Relaxed structures: W3MoGeSi7

One point defect at a time was put into W3MoGeSi7: Ge-on-Si antisite (site 1 of 5); Si vacancy (site 4 of 5); Ge-on-W antisite (next to 1 Ge and 9 Si). The perfect cell has 24 atoms. Its lattice was held, and the atoms relaxed.

W3MoGeSi7 (Pmm2), relaxed in PBEsol (GPAW):
{"group": "Pmm2", "cell": {"a": 3.216, "b": 6.436, "c": 7.873}, "sites": [["Ge", "1d", 0.5, 0.5, 0.8335], ["Mo", "1c", 0.5, 0, 0.5], ["Si", "1c", 0.5, 0, 0.1673], ["Si", "1c", 0.5, 0, 0.836], ["Si", "1d", 0.5, 0.5, 0.1678], ["Si", "2g", 0, 0.2444, 0.6618], ["Si", "2g", 0, 0.2499, 0.3344], ["W", "1d", 0.5, 0.5, 0.4975], ["W", "2g", 0, 0.2463, 0.0027]]}

A neutral Ge-on-Si antisite (site 1 of 5) in W3MoGeSi7 (Pmm2), 24-atom cell, relaxed in r2SCAN (VASP):
24
Lattice="6.4509 0 0 0 -6.4547 0 -3.2254 0 -7.852" pbc="T T T"
W 0 -1.588 -7.848
Si -1.608 -0.001 -6.567
Si 1.608 -0.001 -6.567
Ge -1.609 -3.227 -6.546
Ge 1.609 -3.227 -6.546
Si 0 -4.876 -5.203
Si 3.225 -4.877 -5.195
Si 0 -1.578 -5.195
Si 3.225 -1.577 -5.215
Mo -1.604 -6.445 -3.937
Mo 1.604 -6.445 -3.937
W -1.603 -3.239 -3.915
W 1.603 -3.239 -3.915
Si 0 -4.842 -2.635
Si 3.225 -4.838 -2.633
Si 0 -1.616 -2.634
Ge 3.225 -1.61 -2.617
Si 1.596 -6.439 -1.295
Si 4.855 -6.439 -1.295
Si 1.595 -3.245 -1.304
Si 4.856 -3.245 -1.304
W 0 -4.863 -0.016
W 3.225 -4.864 -0.028
W 0 -1.591 -0.024

A neutral Ge-on-Si antisite (site 1 of 5) in W3MoGeSi7 (Pmm2), 24-atom cell, relaxed in PBEsol (GPAW):
24
Lattice="6.431 0 0 0 -6.4358 0 -3.2155 0 -7.8727" pbc="T T T"
W 0 -1.583 -7.869
Ge -1.604 -3.218 -6.56
Ge 1.604 -3.218 -6.56
Si -1.604 0 -6.578
Si 1.604 0 -6.578
Si 0 -4.862 -5.22
Si 3.216 -4.863 -5.212
Si 0 -1.573 -5.212
Si 3.216 -1.573 -5.231
Mo -1.599 -6.426 -3.946
Mo 1.599 -6.426 -3.946
W -1.598 -3.23 -3.926
W 1.598 -3.23 -3.926
Si 0 -4.83 -2.639
Si 3.216 -4.826 -2.638
Si 0 -1.609 -2.638
Ge 3.216 -1.603 -2.624
Si 1.592 -6.42 -1.305
Si 4.839 -6.42 -1.305
Si 1.591 -3.235 -1.311
Si 4.84 -3.235 -1.311
W 0 -4.85 -0.015
W 3.216 -4.851 -0.027
W 0 -1.585 -0.023

A neutral Si vacancy (site 4 of 5) in W3MoGeSi7 (Pmm2), 24-atom cell, relaxed in r2SCAN (VASP):
23
Lattice="6.4509 0 0 0 -6.4547 0 -3.2254 0 -7.852" pbc="T T T"
Si 1.613 0 -6.57
Ge -1.613 -3.227 -6.545
Ge 1.613 -3.227 -6.503
Si -0.057 -4.948 -5.238
Si 3.283 -4.948 -5.238
Si -0.057 -1.507 -5.238
Si 3.283 -1.507 -5.238
W 1.613 -3.227 -3.924
W 4.838 -3.227 -3.899
Mo 1.613 0 -3.898
Mo 4.838 0 -3.866
Si 0.02 -4.846 -2.627
Si 3.206 -4.846 -2.627
Si 0.02 -1.608 -2.627
Si 3.206 -1.608 -2.627
Si 1.613 -3.227 -1.319
Si 4.838 -3.227 -1.327
Si 4.838 0 -1.318
Si 1.613 0 -1.176
W 3.264 -4.827 -0.038
W 6.413 -4.827 -0.038
W 3.264 -1.628 -0.038
W 6.413 -1.628 -0.038

A neutral Si vacancy (site 4 of 5) in W3MoGeSi7 (Pmm2), 24-atom cell, relaxed in PBEsol (GPAW):
23
Lattice="6.431 0 0 0 -6.4358 0 -3.2155 0 -7.8727" pbc="T T T"
Ge -1.608 -3.218 -6.56
Si 1.608 0 -6.582
Ge 1.608 -3.218 -6.511
Si -0.071 -4.944 -5.261
Si 3.286 -4.944 -5.261
Si -0.071 -1.491 -5.261
Si 3.286 -1.491 -5.261
W 1.608 -3.218 -3.934
W 4.823 -3.218 -3.91
Mo 1.608 0 -3.909
Mo 4.823 0 -3.871
Si 0.021 -4.833 -2.634
Si 3.194 -4.833 -2.634
Si 0.021 -1.603 -2.634
Si 3.194 -1.603 -2.634
Si 1.608 -3.218 -1.322
Si 4.823 -3.218 -1.329
Si 4.823 0 -1.321
Si 1.608 0 -1.179
W 3.252 -4.813 -0.035
W 6.395 -4.813 -0.035
W 3.252 -1.622 -0.035
W 6.395 -1.622 -0.035

A neutral Ge-on-W antisite (next to 1 Ge and 9 Si) in W3MoGeSi7 (Pmm2), 24-atom cell, relaxed in r2SCAN (VASP):
24
Lattice="6.4509 0 0 0 -6.4547 0 -3.2254 0 -7.852" pbc="T T T"
Ge -1.613 -3.227 -6.558
Ge 1.613 -3.227 -6.551
Si -1.613 0 -6.558
Si 1.613 0 -6.579
Si 0.036 -4.921 -5.225
Si 3.19 -4.921 -5.225
Si 0.036 -1.533 -5.225
Si 3.19 -1.533 -5.225
W 1.613 -3.227 -3.903
Mo -1.613 0 -3.935
Mo 1.613 0 -3.933
Ge 4.838 -3.227 -3.838
Si 0.053 -4.898 -2.609
Si 3.172 -4.898 -2.609
Si 0.053 -1.557 -2.609
Si 3.172 -1.557 -2.609
Si 1.613 -3.227 -1.31
Si 4.838 -3.227 -1.261
Si 1.613 0 -1.302
Si 4.838 0 -1.335
W -0.003 -4.883 -0.031
W 3.229 -4.883 -0.031
W -0.003 -1.572 -0.031
W 3.229 -1.572 -0.031

A neutral Ge-on-W antisite (next to 1 Ge and 9 Si) in W3MoGeSi7 (Pmm2), 24-atom cell, relaxed in PBEsol (GPAW):
24
Lattice="6.431 0 0 0 -6.4358 0 -3.2155 0 -7.8727" pbc="T T T"
Ge -1.608 -3.218 -6.577
Ge 1.608 -3.218 -6.568
Si -1.608 0 -6.571
Si 1.608 0 -6.593
Si 0.034 -4.905 -5.241
Si 3.181 -4.905 -5.241
Si 0.034 -1.531 -5.241
Si 3.181 -1.531 -5.241
W 1.608 -3.218 -3.915
Ge 4.823 -3.218 -3.868
Mo -1.608 0 -3.942
Mo 1.608 0 -3.941
Si 0.048 -4.88 -2.612
Si 3.167 -4.88 -2.612
Si 0.048 -1.556 -2.612
Si 3.167 -1.556 -2.612
Si 1.608 -3.218 -1.313
Si 4.823 -3.218 -1.27
Si 1.608 0 -1.306
Si 4.823 0 -1.339
W -0.003 -4.868 -0.028
W 3.219 -4.868 -0.028
W -0.003 -1.567 -0.028
W 3.219 -1.567 -0.028
